Relaxed structures: MgSe

Shear strain was applied to MgSe between [0001] and [11-20]. The strain is the decrease of the right angle between them, in hundredths of a radian. Only the atoms relaxed in the strained cells.

MgSe (P63mc), relaxed in PBEsol+D3 (GPAW):
{"group": "P6_3mc", "cell": {"a": 4.187, "c": 6.675}, "sites": [["Mg", "2b", "1/3", "2/3", 0.5061], ["Se", "2b", "1/3", "2/3", 0.1239]]}

MgSe (P63mc), +1.8% shear strain between [0001] and [11-20], relaxed in PBEsol (VASP):
{"group": "Cc", "cell": {"a": 4.219, "b": 7.308, "c": 6.783, "beta": 91.03}, "sites": [["Mg", "4a", 0.0014, 0.3333, 0.4951], ["Se", "4a", 0.4986, 0.1666, 0.3749]]}

MgSe (P63mc), +3.6% shear strain between [0001] and [11-20], relaxed in PBEsol (VASP):
{"group": "Cc", "cell": {"a": 4.22, "b": 7.308, "c": 6.784, "beta": 92.06}, "sites": [["Mg", "4a", 0.0029, 0.3331, 0.4952], ["Se", "4a", 0.4971, 0.1663, 0.3748]]}

MgSe (P63mc), +5.4% shear strain between [0001] and [11-20], relaxed in PBEsol (VASP):
{"group": "Cc", "cell": {"a": 4.221, "b": 7.308, "c": 6.785, "beta": 93.09}, "sites": [["Mg", "4a", 0.0043, 0.3328, 0.4953], ["Se", "4a", 0.4957, 0.166, 0.3747]]}

MgSe (P63mc), +5.4% shear strain between [0001] and [11-20], relaxed in PBEsol+D3 (GPAW):
{"group": "Cc", "cell": {"a": 4.189, "b": 7.253, "c": 6.677, "beta": 93.09}, "sites": [["Mg", "4a", 0.0045, 0.3328, 0.494], ["Se", "4a", 0.4955, 0.166, 0.376]]}
